Relaxed structures: TiMo2RuN2

Films of TiMo2RuN2 with (100) faces were cut to different thicknesses. Each has the bulk's composition, and bare surfaces. Indices refer to the conventional cell of the ordered crystal (Imm2). The in-plane lattice was held at the bulk's, and all atoms relaxed.

The (100) surface of TiMo2RuN2 (Imm2), 4.2 Å film, relaxed in PBEsol (VASP):
12
Lattice="7.9378 0 0 0 4.1793 0 0 0 15.0865" pbc="T T F"
N 1.88 0 6.234
N 4.065 2.09 6.334
Mo 1.922 2.09 6.525
Mo 3.956 0 6.614
Ti 6.095 2.09 6.683
Ru 7.881 0 6.752
Ru 3.912 2.09 8.334
Ti 2.126 0 8.404
Mo 7.925 2.09 8.473
Mo 5.891 0 8.562
N 0.096 0 8.753
N 5.849 2.09 8.852

The (100) surface of TiMo2RuN2 (Imm2), 6.3 Å film, relaxed in PBEsol (VASP):
18
Lattice="7.9378 0 0 0 4.1793 0 0 0 17.173" pbc="T T F"
N 1.826 0 6.305
N 4.066 2.09 6.446
Mo 3.878 0 6.642
Ru 7.779 0 6.588
Mo 1.988 2.09 6.56
Ti 6.116 2.09 6.589
N 0.015 0 8.587
Ti 2.056 0 8.587
Mo 5.805 0 8.587
Mo 0.275 2.09 8.587
Ru 3.919 2.09 8.587
N 6.077 2.09 8.587
Mo 3.878 0 10.531
Ru 7.779 0 10.585
Mo 1.988 2.09 10.613
Ti 6.116 2.09 10.584
N 4.066 2.09 10.727
N 1.826 0 10.868

The (100) surface of TiMo2RuN2 (Imm2), 8.3 Å film, relaxed in PBEsol (VASP):
24
Lattice="7.9378 0 0 0 4.1793 0 0 0 19.2595" pbc="T T F"
N 1.841 0 6.283
N 4.059 2.09 6.415
Mo 3.881 0 6.64
Ru 7.805 0 6.617
Mo 1.967 2.09 6.557
Ti 6.091 2.09 6.6
Mo 0.207 2.09 8.543
Ru 3.898 2.09 8.495
N 0.006 0 8.608
Ti 2.04 0 8.584
N 6.008 2.09 8.574
Mo 5.853 0 8.655
Mo 1.885 2.09 10.605
N 2.039 0 10.686
Mo 4.176 0 10.716
N 3.975 2.09 10.651
Ti 6.009 2.09 10.676
Ru 7.867 0 10.764
Ru 3.836 2.09 12.643
Mo 7.85 2.09 12.619
Ti 2.122 0 12.659
Mo 5.936 0 12.702
N 0.09 0 12.845
N 5.81 2.09 12.977
